Relaxed structures: GeSiC2

In GeSiC2, one Si atom in 7 was replaced by Al, Ga or In. All runs used one cell of 28 atoms, in which the atoms and the lattice relaxed.

GeSiC2 (R3m), relaxed in PBE (Quantum ESPRESSO):
{"group": "R3m", "cell": {"a": 3.172, "c": 16.262}, "sites": [["C", "3a", 0, 0, 0.2653], ["C", "3a", 0, 0, 0.3631], ["Ge", "3a", 0, 0, 0.8854], ["Si", "3a", 0, 0, 0.7362]]}

Al substituting for Si in GeSiC2 (R3m), 1 in 7, relaxed in PBE (Quantum ESPRESSO):
{"group": "R3", "cell": {"a": 8.399, "c": 16.378}, "sites": [["Al", "3a", 0, 0, 0.2642], ["C", "3a", 0, 0, 0.6375], ["C", "3a", 0, 0, 0.7336], ["C", "9b", 0.0485, 0.808, 0.4008], ["C", "9b", 0.0499, 0.8011, 0.3058], ["C", "9b", 0.1407, 0.4288, 0.6364], ["C", "9b", 0.1427, 0.429, 0.732], ["Ge", "3a", 0, 0, 0.1144], ["Ge", "9b", 0.0498, 0.8106, 0.7822], ["Ge", "9b", 0.1432, 0.4281, 0.1146], ["Si", "9b", 0.0459, 0.8075, 0.931], ["Si", "9b", 0.1443, 0.4284, 0.264]]}

Ga substituting for Si in GeSiC2 (R3m), 1 in 7, relaxed in PBE (Quantum ESPRESSO) (doubtful):
{"group": "R3", "cell": {"a": 8.405, "c": 16.366}, "sites": [["C", "3a", 0, 0, 0.2662], ["C", "3a", 0, 0, 0.3623], ["C", "9b", 0.045, 0.2378, 0.0301], ["C", "9b", 0.0471, 0.2379, 0.9344], ["C", "9b", 0.1335, 0.7169, 0.3605], ["C", "9b", 0.1413, 0.7152, 0.2658], ["Ga", "3a", 0, 0, 0.7391], ["Ge", "3a", 0, 0, 0.8863], ["Ge", "9b", 0.0484, 0.2383, 0.5521], ["Ge", "9b", 0.144, 0.7164, 0.8843], ["Si", "9b", 0.0489, 0.2379, 0.4025], ["Si", "9b", 0.1409, 0.7123, 0.7355]]}

In substituting for Si in GeSiC2 (R3m), 1 in 7, relaxed in PBE (Quantum ESPRESSO):
{"group": "R3", "cell": {"a": 8.457, "c": 16.495}, "sites": [["C", "3a", 0, 0, 0.6383], ["C", "3a", 0, 0, 0.7342], ["C", "9b", 0.0494, 0.8064, 0.402], ["C", "9b", 0.053, 0.79, 0.3088], ["C", "9b", 0.1379, 0.4286, 0.6358], ["C", "9b", 0.1411, 0.4276, 0.7308], ["Ge", "3a", 0, 0, 0.1066], ["Ge", "9b", 0.0513, 0.8119, 0.7829], ["Ge", "9b", 0.1439, 0.4282, 0.1146], ["In", "3a", 0, 0, 0.2574], ["Si", "9b", 0.043, 0.8067, 0.9316], ["Si", "9b", 0.1461, 0.4311, 0.2646]]}
